Sr2LaBiO6 (P4/mmm)

Sr2LaBiO6 was derived from Sr2ScNbO6 (P4/mmm; itself made from PbTiO3 by substitution) by replacing Nb by Bi, then replacing Sc by La.

The geometry is from PBEsol (GPAW, 800 eV cutoff) under symmetry constraints. Values from the machine-learned potential MACE-MPA-0 and PBE (VASP) follow a separate relaxation.

Computing times, on virtual CPUs of a shared server
Method | k-points | One run
PBEsol (GPAW) | 7×7×4 | 4.5 min on 4 CPUs
PBE (VASP) | 7×7×4 | not given
LAK (VASP) | 7×7×4 | not given
HSE06 (VASP) | 4×4×2 | not given
MACE-MPA-0 | n/a | under 1 s on 1 CPU
One run is the wall time to compute the 10-atom cell from scratch, at fixed geometry with those k-points, plus any analysis of its bands, orbitals and charges, which differs between methods.

A machine-learned potential finds that this structure, once disturbed, distorts and gains at least 194 meV per atom. The density of states is a broadened average over interpolated bands, and can be 20% or more from the value at the Fermi level itself.

data_Sr2LaBiO6
_symmetry_space_group_name_H-M 'P4/mmm'
_symmetry_Int_Tables_number 123
_cell_length_a 4.4
_cell_length_b 4.4
_cell_length_c 8.738
_cell_angle_alpha 90
_cell_angle_beta 90
_cell_angle_gamma 90
loop_
_atom_site_label
_atom_site_fract_x
_atom_site_fract_y
_atom_site_fract_z
O1 0 0.5 0
O2 0.5 0.5 0.2346
O3 0 0.5 0.5
La1 0.5 0.5 0.5
Sr1 0 0 0.2502
Bi1 0.5 0.5 0

At 0 K, MACE-MPA-0 finds it unstable, with imaginary vibration at the zone centre (down to 144i cm⁻¹).

Property | Method and value
Formation energy (eV/atom) | PBEsol gives −2.151, MACE-MPA-0 gives −2.288, PBE gives −2.130
Volume per atom (Å³) | PBEsol gives 16.91, MACE-MPA-0 gives 17.45, PBE gives 17.57
Density of states at E_F (states/eV per atom) | PBEsol gives 0.24, PBE gives 0.26

It has no band gap in PBEsol, and the states at the Fermi level are mainly O p. With 10×10×5 k-points in place of 7×7×4, PBEsol gives a density of states at E_F of 0.27 states/eV per atom.